Relaxed structures: LaY3Pd12

One point defect at a time was put into LaY3Pd12: La-on-Y antisite (site 1 of 2); Pd vacancy (site 3 of 5); Pd interstitial. The perfect cell has 32 atoms. Its lattice was held, and the atoms relaxed.

LaY3Pd12 (P4/mmm), relaxed in r2SCAN:
{"group": "P4/mmm", "cell": {"a": 4.123, "c": 16.468}, "sites": [["La", "1a", 0, 0, 0], ["Pd", "1c", 0.5, 0.5, 0], ["Pd", "1d", 0.5, 0.5, 0.5], ["Pd", "2h", 0.5, 0.5, 0.2527], ["Pd", "4i", 0, 0.5, 0.13], ["Pd", "4i", 0, 0.5, 0.3765], ["Y", "1b", 0, 0, 0.5], ["Y", "2g", 0, 0, 0.2541]]}

LaY3Pd12 (P4/mmm), relaxed in PBEsol:
{"group": "P4/mmm", "cell": {"a": 4.081, "c": 16.308}, "sites": [["La", "1a", 0, 0, 0], ["Pd", "1c", 0.5, 0.5, 0], ["Pd", "1d", 0.5, 0.5, 0.5], ["Pd", "2h", 0.5, 0.5, 0.2526], ["Pd", "4i", 0, 0.5, 0.1293], ["Pd", "4i", 0, 0.5, 0.3764], ["Y", "1b", 0, 0, 0.5], ["Y", "2g", 0, 0, 0.2535]]}

A neutral La-on-Y antisite (site 1 of 2) in LaY3Pd12 (P4/mmm), 32-atom cell, relaxed in r2SCAN:
{"group": "I4/mmm", "cell": {"a": 5.831, "c": 32.937}, "sites": [["La", "2a", 0, 0, 0], ["La", "4e", 0, 0, 0.25], ["Pd", "4c", 0, 0.5, 0], ["Pd", "4d", 0, 0.5, 0.25], ["Pd", "8g", 0, 0.5, 0.1243], ["Pd", "16m", 0.2471, 0.2471, 0.437], ["Pd", "16m", 0.25, 0.25, 0.1854], ["Y", "2b", 0, 0, 0.5], ["Y", "4e", 0, 0, 0.1239], ["Y", "4e", 0, 0, 0.3759]]}

A neutral La-on-Y antisite (site 1 of 2) in LaY3Pd12 (P4/mmm), 32-atom cell, relaxed in PBEsol:
{"group": "I4/mmm", "cell": {"a": 5.772, "c": 32.615}, "sites": [["La", "2a", 0, 0, 0], ["La", "4e", 0, 0, 0.25], ["Pd", "4c", 0, 0.5, 0], ["Pd", "4d", 0, 0.5, 0.25], ["Pd", "8g", 0, 0.5, 0.1243], ["Pd", "16m", 0.2476, 0.2476, 0.4371], ["Pd", "16m", 0.25, 0.25, 0.1857], ["Y", "2b", 0, 0, 0.5], ["Y", "4e", 0, 0, 0.1241], ["Y", "4e", 0, 0, 0.3758]]}

A neutral Pd vacancy (site 3 of 5) in LaY3Pd12 (P4/mmm), 32-atom cell, relaxed in r2SCAN:
{"group": "I4mm", "cell": {"a": 5.831, "c": 32.937}, "sites": [["La", "4b", 0, 0.5, 0.4998], ["Pd", "2a", 0, 0, 0.0012], ["Pd", "2a", 0, 0, 0.2491], ["Pd", "2a", 0, 0, 0.3735], ["Pd", "2a", 0, 0, 0.4999], ["Pd", "2a", 0, 0, 0.6262], ["Pd", "2a", 0, 0, 0.7499], ["Pd", "2a", 0, 0, 0.8737], ["Pd", "8c", 0.2488, 0.2488, 0.0654], ["Pd", "8c", 0.2494, 0.2494, 0.1879], ["Pd", "8c", 0.2498, 0.2498, 0.9351], ["Pd", "8c", 0.25, 0.25, 0.8116], ["Y", "4b", 0, 0.5, 0.127], ["Y", "4b", 0, 0.5, 0.2502], ["Y", "4b", 0, 0.5, 0.373]]}

A neutral Pd vacancy (site 3 of 5) in LaY3Pd12 (P4/mmm), 32-atom cell, relaxed in PBEsol:
{"group": "I4mm", "cell": {"a": 5.772, "c": 32.615}, "sites": [["La", "4b", 0, 0.5, 0.4998], ["Pd", "2a", 0, 0, 0.001], ["Pd", "2a", 0, 0, 0.2492], ["Pd", "2a", 0, 0, 0.3736], ["Pd", "2a", 0, 0, 0.5], ["Pd", "2a", 0, 0, 0.6261], ["Pd", "2a", 0, 0, 0.7499], ["Pd", "2a", 0, 0, 0.8738], ["Pd", "8c", 0.2492, 0.2492, 0.065], ["Pd", "8c", 0.2495, 0.2495, 0.1878], ["Pd", "8c", 0.2499, 0.2499, 0.9355], ["Pd", "8c", 0.2499, 0.2499, 0.8117], ["Y", "4b", 0, 0.5, 0.1267], ["Y", "4b", 0, 0.5, 0.2502], ["Y", "4b", 0, 0.5, 0.3733]]}

A neutral Pd interstitial in LaY3Pd12 (P4/mmm), 32-atom cell, relaxed in r2SCAN:
{"group": "I4/mmm", "cell": {"a": 5.831, "c": 32.937}, "sites": [["La", "4c", 0, 0.5, 0], ["Pd", "2a", 0, 0, 0], ["Pd", "4e", 0, 0, 0.1342], ["Pd", "4e", 0, 0, 0.2483], ["Pd", "4e", 0, 0, 0.3741], ["Pd", "4e", 0, 0, 0.4633], ["Pd", "16m", 0.226, 0.226, 0.0708], ["Pd", "16m", 0.2447, 0.2447, 0.3099], ["Y", "4d", 0, 0.5, 0.25], ["Y", "8g", 0, 0.5, 0.1305]]}

A neutral Pd interstitial in LaY3Pd12 (P4/mmm), 32-atom cell, relaxed in PBEsol:
{"group": "I4/mmm", "cell": {"a": 5.772, "c": 32.615}, "sites": [["La", "4c", 0, 0.5, 0], ["Pd", "2a", 0, 0, 0], ["Pd", "4e", 0, 0, 0.1341], ["Pd", "4e", 0, 0, 0.2482], ["Pd", "4e", 0, 0, 0.3743], ["Pd", "4e", 0, 0, 0.4635], ["Pd", "16m", 0.2261, 0.2261, 0.0705], ["Pd", "16m", 0.2446, 0.2446, 0.31], ["Y", "4d", 0, 0.5, 0.25], ["Y", "8g", 0, 0.5, 0.1305]]}
